Relaxed structures: Co2NiTe6

Sheets with different numbers of (0001) layers were taken from layered Co2NiTe6, stacked as in the bulk. Each sheet stands free in vacuum, and its atoms and in-plane lattice relaxed.

Co2NiTe6 (P-31m), relaxed in rVV10 (VASP):
{"group": "P-31m", "cell": {"a": 6.701, "c": 5.55}, "sites": [["Co", "2c", "1/3", "2/3", 0], ["Ni", "1a", 0, 0, 0], ["Te", "6k", 0, 0.3384, 0.2404]]}

Co2NiTe6 (P-31m), relaxed in LDA (our DFT code):
{"group": "P-31m", "cell": {"a": 6.483, "c": 5.225}, "sites": [["Co", "2c", "1/3", "2/3", 0], ["Ni", "1a", 0, 0, 0], ["Te", "6k", 0, 0.3385, 0.2452]]}

A sheet of Co2NiTe6 (P-31m), 1 layer, relaxed in r2SCAN+rVV10 (our DFT code):
9
Lattice="6.2797 0 0 -3.1398 5.4384 0 0 0 15.6619" pbc="T T F"
Te 2.103 0 6.389
Te -1.051 1.821 6.389
Te 2.088 3.617 6.389
Ni 0 0 7.831
Co 3.14 1.813 7.831
Co 0 3.626 7.831
Te 4.177 0 9.273
Te 1.051 1.821 9.273
Te -2.088 3.617 9.273

A sheet of Co2NiTe6 (P-31m), 1 layer, relaxed in rVV10 (VASP):
9
Lattice="6.4168 0 0 -3.2084 5.5571 0 0 0 15.6619" pbc="T T F"
Te 2.154 0 6.366
Te -1.077 1.866 6.366
Te 2.131 3.691 6.366
Ni 0 0 7.831
Co 3.208 1.852 7.831
Co 0 3.705 7.831
Te 4.262 0 9.296
Te 1.077 1.866 9.296
Te -2.131 3.691 9.296

A sheet of Co2NiTe6 (P-31m), 1 layer, relaxed in LDA (our DFT code):
9
Lattice="6.2098 0 0 -3.1049 5.3779 0 0 0 15.6619" pbc="T T F"
Te 2.084 0 6.431
Te -1.042 1.805 6.431
Te 2.063 3.573 6.431
Ni 0 0 7.831
Co 3.105 1.793 7.831
Co 0 3.585 7.831
Te 4.125 0 9.231
Te 1.042 1.805 9.231
Te -2.063 3.573 9.231

A sheet of Co2NiTe6 (P-31m), 2 layers, relaxed in r2SCAN+rVV10 (our DFT code):
18
Lattice="6.4651 0 0 -3.2325 5.5989 0 0 0 21.1975" pbc="T T F"
Te 2.163 0 6.446
Te -1.081 1.873 6.446
Te 2.151 3.726 6.446
Ni 0 0 7.821
Co 3.233 1.866 7.816
Co 0 3.733 7.816
Te 4.284 0 9.132
Te 1.091 1.889 9.132
Te -2.142 3.71 9.132
Te 2.181 0 12.066
Te -1.091 1.889 12.066
Te 2.142 3.71 12.066
Ni 0 0 13.376
Co 3.233 1.866 13.382
Co 0 3.733 13.382
Te 4.302 0 14.752
Te 1.081 1.873 14.752
Te -2.151 3.726 14.752

A sheet of Co2NiTe6 (P-31m), 2 layers, relaxed in rVV10 (VASP):
18
Lattice="6.5974 0 0 -3.2987 5.7135 0 0 0 21.1975" pbc="T T F"
Te 2.214 0 6.363
Te -1.107 1.917 6.363
Te 2.192 3.796 6.363
Ni 0 0 7.766
Co 3.299 1.904 7.765
Co 0 3.809 7.765
Te 4.369 0 9.109
Te 1.114 1.93 9.109
Te -2.185 3.784 9.109
Te 2.228 0 12.089
Te -1.114 1.93 12.089
Te 2.185 3.784 12.089
Ni 0 0 13.431
Co 3.299 1.904 13.433
Co 0 3.809 13.433
Te 4.383 0 14.835
Te 1.107 1.917 14.835
Te -2.192 3.796 14.835

A sheet of Co2NiTe6 (P-31m), 2 layers, relaxed in LDA (our DFT code):
18
Lattice="6.3976 0 0 -3.1988 5.5405 0 0 0 21.1975" pbc="T T F"
Te 2.145 0 6.618
Te -1.072 1.858 6.618
Te 2.126 3.683 6.618
Co 3.199 1.847 7.947
Co 0 3.694 7.947
Ni 0 0 7.958
Te 4.234 0 9.234
Te 1.082 1.874 9.234
Te -2.117 3.666 9.234
Te 2.164 0 11.963
Te -1.082 1.874 11.963
Te 2.117 3.666 11.963
Ni 0 0 13.24
Co 3.199 1.847 13.251
Co 0 3.694 13.251
Te 4.253 0 14.58
Te 1.072 1.858 14.58
Te -2.126 3.683 14.58
